Trigonal Sr3MnRuO6 from first principles

The starting structure is that of Sr3ZnIrO6 (R-3c), with Zn replaced by Mn, and Ir replaced by Ru.

Method
VASP relaxed the atoms and the lattice in PBE+U, with PBE PAW potentials (O, Mn_pv, Sr_sv, Ru_pv), a 520 eV cutoff, Gaussian smearing of 0.05 eV, U = 3.9 eV on Mn d and 4×4×4 k-points along the computed cell's own vectors. r2SCAN was run once at that geometry, with no U, from the same starting spins. The spins are collinear and spin–orbit coupling is left out, so no moment has an orbital part. An atom's moment is the part within a sphere round it, so the atoms' moments needn't add up to the cell's. In a test, such moments on V to Ni lay typically 0.2 to 0.4 μB from measured ordered moments. In a test, a search of spin orders like the one below ended with antiparallel spins for three in four known antiferromagnets, and with parallel ones for seven in eight ferromagnets.

Computing times, on virtual CPUs of a shared Intel Xeon server
Method | k-points | Work | Runs | Total CPU time
PBE+U (VASP) | 4×4×4 | 1 cell of 22 atoms, relaxed | 7 | 3.7 h
r2SCAN (VASP) | 4×4×4 | 1 cell of 22 atoms, fixed geometry | 1 | 57 min
A total includes any relaxation, mostly from another method's geometry, and further runs for band edges, spin states, other properties or references, whose cells and meshes can differ.

In a metal, r2SCAN tends to overstate moments. The PBE+U formation energy is against the pure elements, each relaxed by the same method but with no U on Mn. It includes the fitted corrections of Wang et al. (2021) that the Materials Project uses: −0.687 eV for each O and −1.668 eV for each Mn. In a test on known compounds, such values lay typically 0.05 eV per atom from measured enthalpies, and over 0.18 in one case of ten. It doesn't show whether the crystal is stable against other compounds.

Structure
The crystal is trigonal, R-3c (No. 167, hexagonal axes), with a = 9.745 Å, c = 11.303 Å. These and the sites are of the conventional cell, and the computed one has 22 atoms.

Element | Site | Position | Spin moment in PBE+U (μB) | Spin moment in r2SCAN (μB)
O | 36f | 0.1733, 0.0200, 0.1106 | −0.05 | −0.02
Mn | 6a | 0, 0, 1/4 | 4.52 | 4.35
Sr | 18e | 0, 0.3631, 1/4 | 0.00 | 0.01
Ru | 6b | 0, 0, 0 | −1.31 | −1.36

Results
Net spin moment of the 22-atom cell: PBE+U gives 6.00 μB, r2SCAN gives 6.00 μB
Formation energy: PBE+U gives −2.546 eV/atom
Volume: PBE+U gives 14.08 Å³ per atom

In PBE+U the state given has antiparallel spins that don't cancel, and no gap or one of under 0.1 eV. Its spins started with sizes of 5 μB on Mn and 2 μB on Ru. The crystal was first relaxed from a start with parallel spins, and two other patterns of signs were then tried at that geometry. The lower lay 69 meV per atom of Mn or Ru below the first state, so it was relaxed in its turn and is the one given. The first had parallel spins, with a net moment of 14.00 μB for this cell. An order that wasn't tried may lie lower. The relaxation kept the symmetry of the atoms and their starting spins. Any distortions of under 0.02 Å were then averaged out.